Relaxed structures: PtSi

Films of PtSi with (001) faces were cut to different thicknesses. Each has the bulk's composition, and bare surfaces. The in-plane lattice was held at the bulk's, and all atoms relaxed.

The (001) surface of PtSi (Pnma), 6.0 Å film, relaxed in PBE (VASP):
8
Lattice="5.66 0 0 0 3.6239 0 0 0 18.0043" pbc="T T F"
Si 4.006 0.906 6.544
Pt 5.585 2.718 7.478
Pt 2.859 2.718 7.72
Si 1.248 0.906 8.347
Si 4.412 2.718 9.657
Pt 2.801 0.906 10.284
Pt 0.075 0.906 10.526
Si 1.654 2.718 11.46

The (001) surface of PtSi (Pnma), 9.0 Å film, relaxed in PBE (VASP):
12
Lattice="5.66 0 0 0 3.6239 0 0 0 21.0022" pbc="T T F"
Si 3.913 0.906 6.506
Pt 5.625 2.718 7.37
Pt 2.862 2.718 7.74
Si 1.13 0.906 8.399
Si 4.541 2.718 9.533
Pt 2.782 0.906 10.18
Pt 5.612 0.906 10.823
Si 1.711 2.718 11.47
Si 3.96 0.906 12.604
Pt 0.032 2.718 13.262
Pt 2.795 2.718 13.632
Si 1.083 0.906 14.496
